Relaxed structures from a DFT study of Mo on As's site in As2Se3 (C2/m)

They can include metastable forms and reference structures, such as a clean host or a free molecule. Learned potentials proposed many of the starting structures, and made any amorphous part.

A periodic cell (As19MoSe30, charge +2, atomic moments summing to 1 μB), relaxed in r2SCAN+rVV10:
50
Lattice="-0.8078 0 9.4708 6.8407 -9.333 0.0162 6.8407 9.333 0.0162" pbc="T T T"
Se 5.081 -1.82 0.2
Se 5.076 1.821 0.191
Se 4.989 -5.623 0.33
Se 4.997 5.622 0.322
Se 11.801 -0.004 0.362
As 9.504 -3.672 1.297
As 9.492 0 1.321
As 9.494 3.668 1.29
As 2.801 -1.959 1.376
As 2.798 1.951 1.382
Se 7.197 -7.481 2.729
Se 6.995 -3.772 2.671
Se 6.948 -0.005 2.666
Se 6.981 3.764 2.661
Se 7.199 7.473 2.722
Se 3.415 -3.751 3.214
Se 10.171 -1.855 3.194
Se 10.162 1.859 3.185
Se 3.432 3.747 3.226
Se 3.53 -0.01 3.29
As 7.901 -1.883 4.021
As 7.889 1.878 4.012
As 8.015 -5.583 4.117
As 1.297 -0.004 4.144
As 7.998 5.575 4.11
As 4.861 -5.629 5.433
As 4.829 -1.904 5.376
As 11.691 0.002 5.44
As 4.829 1.9 5.375
As 4.848 5.623 5.423
Se 9.438 -3.729 6.311
Se 9.437 0.002 6.309
Se 9.446 3.73 6.318
Se 2.618 -1.82 6.389
Se 2.62 1.808 6.391
Se 5.823 -7.492 6.798
Se 5.806 -3.76 6.774
Se 5.692 -0.005 6.787
Se 5.803 3.754 6.768
Se 5.816 7.49 6.786
Mo 3.383 -0.009 8.133
As 3.356 -3.817 8.189
As 10.161 -1.827 8.164
As 10.163 1.819 8.167
As 3.36 3.813 8.19
Se 7.84 -1.902 9.145
Se 7.837 1.885 9.139
Se 7.887 -5.674 9.239
Se 1.209 -0.002 9.231
Se 7.882 5.67 9.225

A periodic cell (As19MoSe30, charge -4, atomic moments summing to 0.9 μB), relaxed in r2SCAN+rVV10:
50
Lattice="-0.8078 0 9.4708 6.8407 -9.333 0.0162 6.8407 9.333 0.0162" pbc="T T T"
Se 5.069 -1.906 0.124
Se 5.076 1.69 0.094
Se 11.801 -0.081 0.245
Se 5.037 -5.636 0.257
Se 4.909 5.684 0.334
As 9.454 -3.812 1.222
As 2.796 -1.917 1.191
As 2.866 1.694 1.274
As 9.647 3.697 1.468
As 9.575 0.167 1.556
Se 7.246 -7.566 2.72
Se 7.102 3.808 2.742
Se 7.002 -3.826 2.794
Se 7.062 0.093 2.843
Se 7.167 7.473 2.814
Se 10.593 1.82 3.005
Se 3.539 3.717 3.106
Se 3.571 -3.763 3.242
Se 3.623 -0.035 3.197
Se 10.162 -1.895 3.271
As 8.18 -5.698 4.069
As 7.939 -1.918 4.135
As 1.397 -0.043 4.096
As 8.186 5.64 4.152
As 7.806 1.976 4.284
As 5.492 2.115 5.243
As 11.431 -0.022 5.344
As 4.661 5.673 5.302
As 4.795 -5.636 5.416
As 4.616 -1.328 5.912
Se 9.268 -3.839 6.256
Se 9.209 0.005 6.289
Se 9.331 3.684 6.305
Se 2.203 -1.951 6.422
Se 2.573 1.766 6.416
Se 5.688 -7.62 6.694
Se 5.898 4.029 6.681
Se 5.62 7.489 6.658
Se 5.748 -3.99 6.81
Se 6.023 0.521 6.969
Mo 3.599 -0.155 7.75
As 3.235 3.537 7.984
As 3.357 -3.846 8.096
As 10.003 -1.916 8.244
As 10.106 1.8 8.206
Se 1.273 -0.096 9.083
Se 7.868 -5.741 9.167
Se 7.736 -1.977 9.161
Se 7.839 1.904 9.296
Se 7.861 5.58 9.252

A periodic cell (As19MoSe30, charge -1, atomic moments summing to 1.8 μB), relaxed in r2SCAN+rVV10:
50
Lattice="-0.8078 0 9.4708 6.8407 -9.333 0.0162 6.8407 9.333 0.0162" pbc="T T T"
Se 5.035 -1.793 0.17
Se 5.022 1.815 0.152
Se 5.001 5.626 0.247
Se 5.032 -5.587 0.332
Se 11.838 -0.012 0.355
As 9.526 -3.676 1.185
As 2.733 -1.885 1.237
As 2.766 1.865 1.342
As 9.591 0.118 1.44
As 9.602 3.616 1.451
Se 6.919 -0.008 2.638
Se 6.944 3.787 2.611
Se 7.058 -3.752 2.724
Se 7.176 -7.451 2.777
Se 7.154 7.484 2.784
Se 10.202 1.868 3.107
Se 10.221 -1.807 3.234
Se 3.57 0.026 3.234
Se 3.482 -3.798 3.284
Se 3.561 3.771 3.274
As 7.96 -1.853 4.039
As 8.143 -5.61 4.144
As 1.345 0.042 4.14
As 7.323 1.905 4.095
As 8.049 5.603 4.087
As 4.892 1.966 5.089
As 4.792 -1.939 5.267
As 4.786 5.661 5.336
As 4.813 -5.615 5.41
As 11.652 0.023 5.442
Se 9.403 -3.683 6.258
Se 2.581 -1.846 6.266
Se 9.401 0.049 6.342
Se 9.424 3.696 6.349
Se 2.52 1.798 6.393
Se 5.79 3.761 6.616
Se 5.819 -3.74 6.676
Se 5.574 0.015 6.667
Se 5.794 7.51 6.735
Se 5.808 -7.476 6.784
Mo 3.32 0.022 7.942
As 3.352 3.733 8.104
As 3.348 -3.797 8.22
As 10.132 -1.797 8.158
As 10.162 1.873 8.168
Se 7.841 -1.919 9.114
Se 7.886 5.711 9.133
Se 7.893 -5.627 9.179
Se 7.875 1.899 9.187
Se 1.107 0.01 9.273

A periodic cell (As19MoSe30, charge -2, atomic moments summing to 1 μB), relaxed in r2SCAN+rVV10:
50
Lattice="-0.8078 0 9.4708 6.8407 -9.333 0.0162 6.8407 9.333 0.0162" pbc="T T T"
Se 5.105 1.692 0.126
Se 5.085 -1.907 0.17
Se 5.007 -5.668 0.342
Se 4.965 5.616 0.335
Se 11.77 -0.066 0.374
As 2.816 -1.904 1.225
As 2.866 1.683 1.2
As 9.514 -3.802 1.302
As 9.445 -0.013 1.323
As 9.538 3.776 1.395
Se 7.151 -7.536 2.705
Se 6.999 -3.829 2.708
Se 6.967 -0.031 2.705
Se 7.051 3.785 2.674
Se 7.126 7.463 2.797
Se 3.505 -3.763 3.201
Se 10.141 -1.906 3.207
Se 3.537 -0.049 3.203
Se 10.193 1.812 3.247
Se 3.481 3.731 3.172
As 8.077 -5.68 4.046
As 7.921 1.867 4.008
As 7.904 -1.928 4.064
As 1.303 -0.022 4.078
As 8.135 5.643 4.124
As 4.686 5.717 5.317
As 11.589 0.003 5.419
As 5.093 2.116 5.36
As 4.914 -5.624 5.486
As 4.646 -1.384 5.92
Se 9.324 -3.778 6.334
Se 9.351 -0.024 6.301
Se 2.822 1.786 6.287
Se 9.45 3.654 6.311
Se 2.259 -1.996 6.468
Se 5.865 4.005 6.669
Se 5.786 -7.6 6.801
Se 5.678 7.483 6.757
Se 5.773 -3.923 6.892
Se 6.055 0.539 6.919
Mo 3.658 -0.187 7.771
As 3.375 -3.846 8.093
As 3.377 3.711 8.149
As 10.073 -1.865 8.164
As 10.149 1.851 8.253
Se 1.316 -0.076 9.034
Se 7.935 -5.725 9.118
Se 7.773 -1.894 9.175
Se 7.833 1.887 9.227
Se 7.854 5.555 9.237

A periodic cell (As19MoSe30, charge -3), relaxed in r2SCAN+rVV10:
50
Lattice="-0.8078 0 9.4708 6.8407 -9.333 0.0162 6.8407 9.333 0.0162" pbc="T T T"
Se 5.35 -1.908 0.077
Se 5.345 1.889 0.068
Se 5.056 -5.643 0.399
Se 5.053 5.614 0.392
Se 11.692 -0.018 0.509
As 2.875 -1.385 0.621
As 2.877 1.371 0.616
As 9.556 -3.861 1.274
As 9.56 3.829 1.287
As 9.416 -0.014 1.4
Se 7 -3.864 2.742
Se 7 3.832 2.735
Se 7.11 -7.544 2.87
Se 6.845 -0.012 2.889
Se 7.116 7.511 2.87
Se 10.111 -1.831 3.218
Se 10.109 1.799 3.223
Se 3.453 -3.716 3.385
Se 3.452 3.677 3.384
Se 3.477 -0.016 3.607
As 7.894 -1.985 4.104
As 7.882 1.943 4.097
As 8.051 -5.679 4.198
As 8.049 5.643 4.197
As 1.12 -0.016 4.259
As 4.717 -5.611 5.289
As 4.603 -1.818 5.282
As 4.591 1.776 5.261
As 4.718 5.586 5.285
As 11.626 -0.013 5.498
Se 9.366 -3.676 6.307
Se 9.372 3.648 6.322
Se 9.368 -0.012 6.422
Se 2.511 -1.884 6.526
Se 2.509 1.852 6.522
Se 5.773 -3.862 6.654
Se 5.767 3.842 6.653
Se 5.754 -7.473 6.754
Se 5.753 7.444 6.752
Se 5.387 -0.016 6.873
As 3.549 -3.791 8.171
As 10.156 -1.884 8.204
As 10.155 1.864 8.205
As 3.55 3.769 8.153
Mo 3.14 -0.012 8.298
Se 0.41 -0.015 8.765
Se 7.987 -5.682 9.117
Se 7.996 5.656 9.132
Se 7.855 -2.02 9.184
Se 7.855 1.991 9.186

A periodic cell (As39MoSe60, charge +3), relaxed in r2SCAN+rVV10:
100
Lattice="-13.6814 0 -0.0324 -6.0329 9.333 -9.487 -6.0329 -9.333 -9.487" pbc="T T T"
Se -13.909 0.003 -18.638
As -16.256 0.001 -17.669
Se -18.725 -0.001 -16.258
Se -11.877 -1.854 -16.249
Se -11.879 1.858 -16.248
Se -15.477 -1.877 -15.843
Se -22.312 0.002 -15.797
Se -15.485 1.882 -15.843
As -10.912 -3.737 -14.892
As -17.718 -1.859 -14.885
As -10.876 0.002 -14.874
As -17.726 1.857 -14.886
As -10.914 3.737 -14.889
As -20.972 -1.906 -13.685
As -20.977 1.911 -13.69
As -14.078 -3.734 -13.568
As -14.14 0 -13.599
As -14.079 3.733 -13.566
Se -16.351 -3.743 -12.743
Se -16.387 -0.001 -12.71
Se -16.35 3.743 -12.736
Se -9.524 -5.588 -12.631
Se -9.456 -1.811 -12.566
Se -9.459 1.81 -12.57
Se -9.53 5.589 -12.628
Se -19.97 -3.759 -12.293
Se -19.969 3.764 -12.295
Se -13.126 -5.599 -12.193
Se -13.138 -1.846 -12.202
Se -20.106 -0.001 -12.22
Se -13.137 1.843 -12.204
Se -13.126 5.598 -12.193
As -8.724 -7.506 -10.802
As -15.587 -5.605 -10.81
As -8.767 -3.829 -10.825
As -15.606 -1.855 -10.822
Mo -8.752 -0.001 -10.781
As -15.609 1.859 -10.828
As -8.768 3.821 -10.832
As -15.586 5.599 -10.808
As -8.723 7.504 -10.802
Se -10.919 0.003 -9.852
Se -11.076 -7.477 -9.848
Se -17.94 -5.606 -9.818
Se -11.093 -3.714 -9.809
Se -17.958 -1.865 -9.825
Se -17.958 1.869 -9.825
Se -11.089 3.718 -9.807
Se -17.939 5.604 -9.817
Se -11.075 7.477 -9.847
Se -7.88 -1.778 -9.322
Se -7.881 1.779 -9.322
Se -14.717 -7.453 -9.198
Se -7.887 -5.593 -9.16
Se -14.728 -3.709 -9.214
Se -14.728 0 -9.227
Se -14.727 3.71 -9.212
Se -7.887 5.593 -9.163
Se -14.716 7.452 -9.196
As -17.056 -7.464 -8.211
As -10.233 -5.676 -8.212
As -17.074 -3.72 -8.227
As -17.075 0.003 -8.209
As -17.069 3.724 -8.223
As -10.232 5.679 -8.211
As -17.055 7.466 -8.209
As -10.2 -1.979 -8.126
As -10.201 1.986 -8.117
Se -12.692 -5.609 -6.759
Se -5.857 -3.735 -6.785
Se -12.544 -1.885 -6.802
Se -5.867 0.001 -6.818
Se -12.546 1.887 -6.796
Se -5.857 3.735 -6.79
Se -12.691 5.61 -6.753
Se -9.466 -3.714 -6.366
Se -9.462 3.718 -6.361
Se -16.301 -5.601 -6.288
Se -16.31 -1.857 -6.34
Se -9.374 0.001 -6.282
Se -16.307 1.861 -6.338
Se -16.297 5.602 -6.293
As -11.68 -3.789 -5.354
As -4.88 -1.864 -5.429
As -4.877 1.864 -5.431
As -11.57 0.003 -5.333
As -11.672 3.794 -5.347
As -14.946 -3.718 -4.162
As -14.921 0.005 -4.155
As -14.939 3.722 -4.166
As -8.084 -1.857 -4.106
As -8.081 1.853 -4.107
Se -10.334 -1.865 -3.203
Se -3.473 0.001 -3.15
Se -10.332 1.863 -3.204
Se -13.923 -1.86 -2.791
Se -13.922 1.865 -2.788
Se -7.094 -0.003 -2.737
As -9.558 -0.005 -1.323
Se -11.895 0 -0.331

A periodic cell (As39MoSe60, charge +1, atomic moments summing to 1.8 μB), relaxed in r2SCAN+rVV10:
100
Lattice="-13.6814 0 -0.0324 -6.0329 9.333 -9.487 -6.0329 -9.333 -9.487" pbc="T T T"
Se -13.873 0 -18.634
As -16.217 0.003 -17.672
Se -11.831 -1.855 -16.235
Se -18.672 0.001 -16.235
Se -11.831 1.857 -16.235
Se -15.422 -1.865 -15.814
Se -22.261 0 -15.799
Se -15.423 1.865 -15.813
As -10.854 -3.745 -14.879
As -17.659 -1.875 -14.88
As -10.823 0.001 -14.869
As -17.66 1.874 -14.88
As -10.856 3.747 -14.88
As -20.895 -1.926 -13.694
As -20.895 1.927 -13.694
As -14.077 -3.737 -13.597
As -14.07 0 -13.577
As -14.078 3.737 -13.597
Se -16.314 -3.731 -12.669
Se -16.318 -0.002 -12.669
Se -16.315 3.729 -12.669
Se -9.473 -5.595 -12.642
Se -9.397 -1.822 -12.589
Se -9.394 1.822 -12.59
Se -9.475 5.595 -12.642
Se -19.9 -3.758 -12.298
Se -19.901 3.759 -12.295
Se -13.078 -5.598 -12.226
Se -13.079 -1.861 -12.205
Se -20.01 0 -12.244
Se -13.08 1.859 -12.203
Se -13.078 5.597 -12.227
Mo -8.639 -0.002 -10.914
As -8.707 -7.486 -10.787
As -15.531 -5.602 -10.811
As -8.699 -3.798 -10.779
As -15.53 -1.868 -10.818
As -15.529 1.864 -10.819
As -8.699 3.796 -10.781
As -15.531 5.598 -10.812
As -8.706 7.482 -10.788
Se -11.038 -7.458 -9.81
Se -17.876 -5.606 -9.826
Se -11.025 -3.729 -9.825
Se -17.889 -1.871 -9.837
Se -10.971 0.004 -9.8
Se -17.887 1.875 -9.837
Se -11.024 3.729 -9.827
Se -17.876 5.606 -9.826
Se -11.036 7.459 -9.812
Se -7.857 -1.81 -9.271
Se -7.856 1.809 -9.272
Se -14.665 -7.465 -9.181
Se -7.821 -5.59 -9.161
Se -14.672 -3.727 -9.182
Se -14.677 0 -9.173
Se -14.671 3.728 -9.184
Se -7.821 5.59 -9.16
Se -14.664 7.464 -9.182
As -16.996 -7.464 -8.21
As -10.163 -5.6 -8.156
As -17.011 -3.712 -8.223
As -10.164 -1.85 -8.2
As -17.005 0.003 -8.213
As -10.163 1.857 -8.198
As -17.01 3.717 -8.223
As -10.163 5.605 -8.156
As -16.995 7.467 -8.209
Se -12.616 -5.592 -6.771
Se -5.807 -3.737 -6.766
Se -12.616 -1.867 -6.768
Se -5.825 0.003 -6.774
Se -12.617 1.872 -6.768
Se -5.807 3.741 -6.768
Se -12.617 5.594 -6.77
Se -16.246 -5.601 -6.291
Se -9.373 -3.743 -6.303
Se -16.257 -1.857 -6.336
Se -9.368 0.002 -6.325
Se -16.256 1.859 -6.335
Se -9.373 3.746 -6.303
Se -16.243 5.602 -6.291
As -11.61 -3.725 -5.384
As -4.821 -1.859 -5.403
As -11.61 0.003 -5.406
As -4.819 1.863 -5.402
As -11.609 3.727 -5.385
As -14.893 -3.71 -4.155
As -14.891 3.71 -4.156
As -8.047 -1.868 -4.118
As -14.882 0.001 -4.135
As -8.047 1.869 -4.117
Se -10.283 -1.867 -3.186
Se -3.443 -0.001 -3.155
Se -10.283 1.867 -3.185
Se -13.885 -1.861 -2.77
Se -13.884 1.861 -2.768
Se -7.048 0 -2.742
As -9.495 -0.003 -1.329
Se -11.836 0 -0.332

A periodic cell (As39MoSe60, charge -1, atomic moments summing to 1.7 μB), relaxed in r2SCAN+rVV10:
100
Lattice="-13.6814 0 -0.0324 -6.0329 9.333 -9.487 -6.0329 -9.333 -9.487" pbc="T T T"
Se -13.882 0 -18.635
As -16.226 -0.015 -17.655
Se -11.819 -1.844 -16.213
Se -18.671 -0.008 -16.234
Se -11.815 1.889 -16.226
Se -15.454 -1.888 -15.809
Se -22.255 0.012 -15.816
Se -15.425 1.837 -15.781
As -10.828 -3.741 -14.901
As -17.662 1.853 -14.874
As -10.822 3.754 -14.878
As -17.686 -1.887 -14.849
As -10.795 0.002 -14.845
As -14.144 -3.744 -13.617
As -14.073 0.001 -13.582
As -20.632 2.055 -13.58
As -14.061 3.731 -13.592
As -21.138 -1.701 -13.107
Se -9.515 -5.632 -12.665
Se -16.37 -3.74 -12.662
Se -16.314 0.024 -12.676
Se -9.222 1.779 -12.684
Se -16.291 3.735 -12.656
Se -9.457 5.606 -12.666
Se -9.772 -1.944 -12.547
Se -13.1 -5.586 -12.253
Se -19.833 3.977 -12.253
Se -13.146 -1.88 -12.2
Se -13.043 1.855 -12.229
Se -13.055 5.598 -12.234
Se -20.031 -3.759 -12.075
Se -19.662 0.503 -12.041
Mo -8.407 -0.194 -11.156
As -8.736 -7.487 -10.77
As -15.565 -5.603 -10.796
As -15.576 -1.849 -10.83
As -15.503 1.891 -10.761
As -8.638 3.726 -10.808
As -15.531 5.61 -10.791
As -8.721 7.465 -10.781
As -8.745 -3.848 -10.733
Se -10.789 -0.041 -9.941
Se -10.967 3.679 -9.878
Se -11.065 -7.468 -9.792
Se -17.891 -5.598 -9.825
Se -17.918 -1.82 -9.825
Se -17.823 1.935 -9.771
Se -17.848 5.602 -9.798
Se -11.037 7.451 -9.808
Se -11.106 -3.772 -9.709
Se -7.808 -1.915 -9.283
Se -7.793 1.718 -9.34
Se -14.672 -7.455 -9.167
Se -14.704 -3.719 -9.183
Se -14.658 -0.015 -9.175
Se -14.611 3.756 -9.165
Se -14.663 7.485 -9.154
Se -7.847 -5.618 -9.145
Se -7.826 5.588 -9.135
As -10.068 1.763 -8.314
As -17.006 -7.469 -8.167
As -17.033 -3.719 -8.215
As -10.117 -1.86 -8.248
As -16.999 0.018 -8.198
As -10.148 5.554 -8.163
As -16.988 7.487 -8.16
As -10.204 -5.601 -8.125
As -16.947 3.764 -8.148
Se -12.61 -5.585 -6.758
Se -12.605 -1.851 -6.774
Se -5.788 0.009 -6.76
Se -12.604 1.846 -6.805
Se -5.76 3.723 -6.802
Se -5.809 -3.733 -6.725
Se -12.639 5.579 -6.736
Se -16.241 -5.571 -6.358
Se -9.364 -3.746 -6.309
Se -16.249 -1.853 -6.345
Se -9.339 -0.01 -6.328
Se -16.214 1.877 -6.304
Se -9.357 3.728 -6.316
Se -16.226 5.655 -6.308
As -11.598 -3.699 -5.391
As -4.794 -1.858 -5.378
As -11.59 0.011 -5.431
As -4.79 1.874 -5.395
As -11.607 3.69 -5.419
As -14.86 -3.6 -4.148
As -8.041 -1.867 -4.109
As -14.892 0.056 -4.132
As -8.058 1.862 -4.12
As -14.911 3.79 -4.088
Se -10.274 -1.867 -3.177
Se -3.453 -0.003 -3.16
Se -10.287 1.86 -3.183
Se -13.876 -1.782 -2.76
Se -13.903 1.893 -2.756
Se -7.042 0.001 -2.747
As -9.513 0.01 -1.299
Se -11.841 0.008 -0.332

A periodic cell (As39MoSe60, charge -3), relaxed in r2SCAN+rVV10:
100
Lattice="-13.6814 0 -0.0324 -6.0329 9.333 -9.487 -6.0329 -9.333 -9.487" pbc="T T T"
Se -13.892 -0.021 -18.692
As -16.141 0.169 -17.469
Se -11.787 1.904 -16.271
Se -11.862 -1.852 -16.201
Se -18.72 0.079 -16.169
Se -15.237 1.877 -15.953
Se -22.291 0.025 -15.763
Se -15.495 -1.848 -15.729
As -10.861 -3.73 -14.873
As -10.807 3.753 -14.887
As -17.723 -1.836 -14.786
As -10.835 -0.011 -14.837
As -18.031 1.975 -14.723
As -14.259 -3.737 -13.679
As -14.219 0.026 -13.651
As -20.358 2.1 -13.743
As -14.13 3.761 -13.602
As -21.326 -1.34 -13.14
Se -9.542 -5.635 -12.701
Se -16.476 -3.745 -12.682
Se -16.435 0.075 -12.682
Se -9.531 5.581 -12.741
Se -9.992 -1.902 -12.553
Se -9.49 1.798 -12.581
Se -16.354 3.778 -12.638
Se -13.17 -5.569 -12.309
Se -13.146 1.859 -12.254
Se -19.856 3.998 -12.271
Se -13.095 5.611 -12.25
Se -20.035 -3.857 -12.164
Se -13.287 -1.856 -12.247
Se -19.793 0.465 -12.076
Mo -8.605 -0.105 -11.269
As -8.843 3.625 -10.95
As -8.699 -3.812 -10.871
As -15.671 -1.839 -10.88
As -8.766 -7.488 -10.806
As -15.59 -5.614 -10.806
As -15.569 1.919 -10.791
As -15.575 5.633 -10.781
As -8.797 7.46 -10.729
Se -10.936 -0.039 -9.902
Se -17.931 -5.632 -9.827
Se -11.125 -3.739 -9.76
Se -18.025 -1.835 -9.85
Se -17.907 1.96 -9.804
Se -11.084 3.702 -9.839
Se -17.887 5.654 -9.8
Se -11.099 7.416 -9.816
Se -11.054 -7.441 -9.747
Se -7.886 -1.836 -9.419
Se -7.902 1.714 -9.421
Se -14.674 -7.425 -9.201
Se -7.839 -5.564 -9.24
Se -14.763 -3.681 -9.221
Se -14.755 -0.014 -9.206
Se -14.676 3.753 -9.155
Se -7.917 5.607 -9.172
Se -14.691 7.498 -9.131
As -10.192 -1.904 -8.355
As -10.134 1.745 -8.291
As -10.236 5.61 -8.259
As -17.048 -7.442 -8.154
As -17.089 -3.703 -8.241
As -17.093 0.018 -8.244
As -17.008 7.497 -8.152
As -10.115 -5.629 -8.083
As -17.011 3.766 -8.141
Se -12.648 -5.518 -6.787
Se -12.634 -1.842 -6.797
Se -5.877 0.029 -6.772
Se -12.658 1.858 -6.796
Se -5.818 3.741 -6.797
Se -5.854 -3.726 -6.726
Se -12.684 5.626 -6.696
Se -16.247 -5.553 -6.406
Se -16.328 -1.84 -6.386
Se -16.293 1.868 -6.358
Se -9.36 -3.738 -6.285
Se -9.39 0.008 -6.306
Se -9.405 3.736 -6.269
Se -16.267 5.652 -6.302
As -11.609 -3.672 -5.415
As -4.87 -1.841 -5.402
As -11.64 0.02 -5.433
As -4.848 1.881 -5.398
As -11.657 3.721 -5.402
As -14.914 -3.626 -4.175
As -8.147 1.882 -4.186
As -8.08 -1.844 -4.122
As -14.947 0.017 -4.136
As -14.893 3.778 -4.103
Se -10.31 -1.855 -3.174
Se -3.524 0.006 -3.186
Se -10.349 1.854 -3.163
Se -13.931 -1.818 -2.788
Se -7.077 0.026 -2.785
Se -13.935 1.817 -2.792
As -9.537 0.038 -1.301
Se -11.862 0.018 -0.337

A periodic cell (As39MoSe60, charge -2, atomic moments summing to 1 μB), relaxed in r2SCAN+rVV10:
100
Lattice="-13.6814 0 -0.0324 -6.0329 9.333 -9.487 -6.0329 -9.333 -9.487" pbc="T T T"
Se -13.908 0.003 -18.617
As -16.243 0.013 -17.663
Se -11.846 1.908 -16.251
Se -11.818 -1.883 -16.178
Se -18.701 0.008 -16.23
Se -15.491 -1.887 -15.802
Se -22.291 0.013 -15.782
Se -15.445 1.846 -15.782
As -10.796 -3.757 -14.859
As -17.685 1.879 -14.891
As -10.882 3.761 -14.918
As -17.723 -1.881 -14.836
As -10.823 -0.035 -14.82
As -14.193 -3.756 -13.648
As -14.116 0 -13.609
As -20.65 2.109 -13.594
As -14.084 3.737 -13.607
As -21.172 -1.354 -13.112
Se -9.484 -5.654 -12.698
Se -16.416 -3.757 -12.674
Se -16.349 0.029 -12.683
Se -9.253 1.857 -12.679
Se -16.304 3.749 -12.653
Se -9.473 5.608 -12.66
Se -9.834 -1.941 -12.564
Se -13.128 -5.593 -12.283
Se -13.062 1.849 -12.258
Se -19.83 3.989 -12.26
Se -13.196 -1.894 -12.223
Se -13.068 5.603 -12.243
Se -19.992 -3.881 -12.124
Se -19.678 0.543 -12.037
Mo -8.448 -0.146 -11.214
As -8.65 -3.807 -10.891
As -15.612 -1.86 -10.869
As -8.729 -7.478 -10.789
As -15.585 -5.623 -10.802
As -15.514 1.9 -10.759
As -8.685 3.733 -10.821
As -15.54 5.61 -10.791
As -8.739 7.461 -10.759
Se -10.836 -0.045 -9.972
Se -17.962 -1.825 -9.855
Se -10.991 3.687 -9.895
Se -11.07 -7.464 -9.821
Se -17.912 -5.633 -9.833
Se -11.097 -3.774 -9.779
Se -17.831 1.952 -9.777
Se -17.848 5.602 -9.784
Se -11.054 7.458 -9.805
Se -7.827 -1.886 -9.358
Se -7.823 1.721 -9.354
Se -14.693 -7.457 -9.171
Se -7.856 -5.603 -9.187
Se -14.737 -3.722 -9.203
Se -14.69 -0.032 -9.195
Se -14.61 3.748 -9.165
Se -7.85 5.605 -9.098
Se -14.668 7.485 -9.146
As -10.13 -1.892 -8.333
As -10.094 1.737 -8.345
As -17.042 -7.461 -8.164
As -10.196 -5.556 -8.202
As -17.067 -3.712 -8.241
As -17.029 0.005 -8.219
As -16.944 3.757 -8.126
As -10.155 5.566 -8.146
As -16.986 7.475 -8.139
Se -12.633 -5.574 -6.793
Se -5.854 -3.716 -6.767
Se -12.638 -1.866 -6.796
Se -5.824 0.01 -6.773
Se -12.636 1.837 -6.812
Se -5.746 3.718 -6.791
Se -12.669 5.581 -6.73
Se -16.285 -5.561 -6.376
Se -16.29 -1.869 -6.377
Se -9.377 -3.744 -6.343
Se -9.374 -0.013 -6.343
Se -16.23 1.844 -6.325
Se -9.389 3.727 -6.318
Se -16.207 5.646 -6.296
As -11.623 -0.008 -5.452
As -11.62 -3.706 -5.435
As -4.841 -1.855 -5.409
As -4.791 1.863 -5.391
As -11.643 3.682 -5.423
As -14.872 -3.603 -4.142
As -8.068 -1.867 -4.125
As -14.889 0.013 -4.117
As -8.096 1.85 -4.15
As -14.828 3.756 -4.08
Se -10.294 -1.88 -3.175
Se -3.463 -0.028 -3.168
Se -10.317 1.842 -3.188
Se -7.061 0.001 -2.767
Se -13.879 -1.817 -2.748
Se -13.902 1.805 -2.746
As -9.538 0.002 -1.297
Se -11.856 -0.013 -0.325

A periodic cell (As39MoSe60, charge +2, atomic moments summing to 1 μB), relaxed in r2SCAN+rVV10:
100
Lattice="-13.6814 0 -0.0324 -6.0329 9.333 -9.487 -6.0329 -9.333 -9.487" pbc="T T T"
Se -13.906 0.002 -18.64
As -16.254 -0.002 -17.685
Se -18.719 0 -16.26
Se -11.864 -1.855 -16.25
Se -11.864 1.862 -16.248
Se -15.469 -1.864 -15.839
Se -22.302 0.003 -15.809
Se -15.475 1.877 -15.843
As -10.89 -3.739 -14.892
As -17.71 -1.866 -14.896
As -10.863 0.004 -14.882
As -17.714 1.864 -14.896
As -10.887 3.743 -14.889
As -20.935 -1.917 -13.677
As -20.946 1.92 -13.67
As -14.103 -3.73 -13.599
As -14.114 0.002 -13.593
As -14.089 3.731 -13.586
Se -16.351 -3.727 -12.702
Se -16.362 0.003 -12.698
Se -16.343 3.734 -12.707
Se -9.504 -5.593 -12.644
Se -9.439 -1.811 -12.576
Se -9.445 1.811 -12.575
Se -9.508 5.597 -12.646
Se -19.947 -3.755 -12.292
Se -19.943 3.754 -12.292
Se -13.117 -5.594 -12.228
Se -13.124 -1.853 -12.212
Se -20.06 -0.002 -12.214
Se -13.119 1.853 -12.208
Se -13.109 5.597 -12.218
Mo -8.701 -0.014 -10.853
As -8.727 -7.501 -10.8
As -15.577 -5.602 -10.821
As -8.756 -3.82 -10.807
As -15.577 -1.863 -10.833
As -15.577 1.862 -10.825
As -8.755 3.802 -10.796
As -15.575 5.601 -10.815
As -8.725 7.486 -10.8
Se -11.073 -7.466 -9.841
Se -17.921 -5.604 -9.827
Se -11.072 -3.716 -9.825
Se -17.931 -1.872 -9.829
Se -10.95 0.003 -9.8
Se -17.929 1.873 -9.828
Se -11.065 3.721 -9.82
Se -17.919 5.607 -9.826
Se -11.067 7.462 -9.838
Se -7.875 -1.797 -9.307
Se -7.883 1.807 -9.29
Se -14.703 -7.458 -9.201
Se -7.87 -5.596 -9.163
Se -14.707 -3.725 -9.216
Se -14.707 0.002 -9.205
Se -14.707 3.728 -9.207
Se -7.866 5.597 -9.164
Se -14.702 7.465 -9.198
As -17.034 -7.466 -8.215
As -10.215 -5.644 -8.195
As -17.048 -3.718 -8.231
As -10.185 -1.901 -8.162
As -17.038 0.003 -8.216
As -10.177 1.902 -8.155
As -17.047 3.725 -8.227
As -10.208 5.636 -8.183
As -17.035 7.472 -8.212
Se -12.672 -5.603 -6.774
Se -5.833 -3.734 -6.777
Se -12.576 -1.875 -6.822
Se -5.845 0 -6.794
Se -12.607 1.874 -6.788
Se -5.838 3.739 -6.782
Se -12.664 5.602 -6.775
Se -16.276 -5.607 -6.292
Se -9.435 -3.737 -6.341
Se -16.28 -1.859 -6.347
Se -9.393 -0.001 -6.344
Se -16.285 1.863 -6.341
Se -9.418 3.75 -6.325
Se -16.277 5.609 -6.295
As -11.654 -3.759 -5.382
As -4.845 -1.862 -5.417
As -11.618 0.008 -5.401
As -4.851 1.863 -5.419
As -11.645 3.753 -5.383
As -14.927 -3.716 -4.159
As -14.92 3.715 -4.163
As -8.069 -1.865 -4.109
As -14.91 0.004 -4.148
As -8.069 1.865 -4.117
Se -10.315 -1.863 -3.206
Se -3.466 0.004 -3.159
Se -10.318 1.861 -3.216
Se -13.91 -1.861 -2.785
Se -13.913 1.861 -2.777
Se -7.081 0 -2.738
As -9.54 -0.004 -1.335
Se -11.88 0.002 -0.336
